Relaxed structures: PtNi2GeSi2

In PtNi2GeSi2 at 4 GPa, every Pt atom was replaced by Co, Pd or Ir. Each began in the structure of PtNi2GeSi2, and the atoms and the lattice relaxed at 4 GPa within its symmetry.

CoNi2GeSi2 (Pmm2), at 4 GPa, relaxed in PBEsol:
{"group": "Pmm2", "cell": {"a": 2.982, "b": 3.256, "c": 14.108}, "sites": [["Co", "1d", 0.5, 0.5, 0.1131], ["Co", "1d", 0.5, 0.5, 0.4499], ["Ge", "1a", 0, 0, 0.0528], ["Ge", "1a", 0, 0, 0.3886], ["Ni", "1a", 0, 0, 0.2207], ["Ni", "1a", 0, 0, 0.5582], ["Ni", "1a", 0, 0, 0.8809], ["Ni", "1d", 0.5, 0.5, 0.7801], ["Si", "1a", 0, 0, 0.7189], ["Si", "1d", 0.5, 0.5, 0.2785], ["Si", "1d", 0.5, 0.5, 0.6131], ["Si", "1d", 0.5, 0.5, 0.945]]}

PdNi2GeSi2 (P4mm), at 4 GPa, relaxed in PBEsol:
{"group": "P4mm", "cell": {"a": 3.197, "c": 14.608}, "sites": [["Ge", "1a", 0, 0, 0.0406], ["Ge", "1a", 0, 0, 0.3854], ["Ni", "1a", 0, 0, 0.2241], ["Ni", "1a", 0, 0, 0.5658], ["Ni", "1a", 0, 0, 0.8771], ["Ni", "1b", 0.5, 0.5, 0.7792], ["Pd", "1b", 0.5, 0.5, 0.1141], ["Pd", "1b", 0.5, 0.5, 0.4585], ["Si", "1a", 0, 0, 0.7207], ["Si", "1b", 0.5, 0.5, 0.2779], ["Si", "1b", 0.5, 0.5, 0.6226], ["Si", "1b", 0.5, 0.5, 0.9339]]}

IrNi2GeSi2 (Pmm2), at 4 GPa, relaxed in PBEsol:
{"group": "Pmm2", "cell": {"a": 2.944, "b": 3.449, "c": 14.538}, "sites": [["Ge", "1a", 0, 0, 0.0426], ["Ge", "1a", 0, 0, 0.385], ["Ir", "1d", 0.5, 0.5, 0.1109], ["Ir", "1d", 0.5, 0.5, 0.4548], ["Ni", "1a", 0, 0, 0.2249], ["Ni", "1a", 0, 0, 0.5677], ["Ni", "1a", 0, 0, 0.8786], ["Ni", "1d", 0.5, 0.5, 0.7803], ["Si", "1a", 0, 0, 0.7217], ["Si", "1d", 0.5, 0.5, 0.2771], ["Si", "1d", 0.5, 0.5, 0.6205], ["Si", "1d", 0.5, 0.5, 0.936]]}
